TiNbGe (Pmm2)

The starting structure is a calculated one from the Alexandria database (agm002027460).

How was it computed?
We optimised the atoms and lattice with plane-wave r2SCAN in our DFT code, keeping the symmetry. For comparison we relaxed it with PBEsol (our DFT code).

Computing times, on virtual CPUs of a shared AMD EPYC server
Method | k-points | One run
r2SCAN (our DFT code) | 10×9×5 | 75 s on 1 CPU
PBEsol (our DFT code) | 10×9×5 | 46 s on 1 CPU
rSCAN (VASP) | 10×9×5 | not given
TASK (VASP) | 10×9×5 | not given
HSE06 (our DFT code) | 8×7×4 | 2.3 min on 2 CPUs
HISS (our DFT code) | 8×7×4 | 2.1 min on 2 CPUs
One run is the wall time to compute the 6-atom cell from scratch, at fixed geometry with those k-points, plus any analysis of its bands, orbitals and charges, which differs between methods.

The plasma energy is the unscreened one, from the bands' slopes on the Fermi surface, which was sampled on a fine grid of its own, and not on the k-mesh. It is not the plasmon's energy, which is shifted by transitions between bands. Among metals that have been measured, Drude fits to optical data mostly come within 10% of such values for simple and noble metals. They are up to about 40% lower for transition metals and their compounds, and lower still for strongly correlated ones. The mean over directions is a root mean square. The resistivity is only the part that phonons cause in a perfect, ordered crystal, by the Boltzmann equation with harmonic phonons and no thermal expansion. In tests, half of 74 compounds measured 1.1 to 2 times r2SCAN's value, or 1.2 to 2.1 times PBEsol's, in part from their defects. A quarter measured more, carbides often several times as much, and a few about a third less than was computed. The mean over directions is the inverse of the mean conductivity, and is near a polycrystal's value.

Where are the atoms?
The crystal is orthorhombic (Pmm2). Its primitive cell in JSON:
{"lattice_angstrom": [[3.6837, 0.0, 0.0], [0.0, 3.7035, 0.0], [0.0, 0.0, 7.3147]], "species": ["Ti", "Ti", "Ge", "Ge", "Nb", "Nb"], "fractional": [[0.0, 0.0, 0.9992], [0.5, 0.0, 0.365], [0.0, 0.0, 0.6375], [0.5, 0.5, 0.0931], [0.0, 0.5, 0.3646], [0.5, 0.5, 0.7313]]}

What does the calculation predict?
Method | Formation energy (eV/atom) | Volume per atom (Å³) | Resistivity from phonons at 300 K (mean over directions), in μΩ cm | Drude plasma energy (mean over directions), in eV
r2SCAN | −0.577 | 16.63 | 30.5 | 3.39
PBEsol | −0.577 | 16.24 | 28.7 | 3.38

It has no band gap in r2SCAN, and the states at the Fermi level are mainly Ti d and Nb d. It has none in HSE06 or HISS either. With a finer grid through the Fermi surface, r2SCAN gives a Drude plasma energy (mean over directions) of 3.32 eV.

What is known of its stability?
At 0 K, r2SCAN finds no imaginary vibration in a supercell of 192 atoms.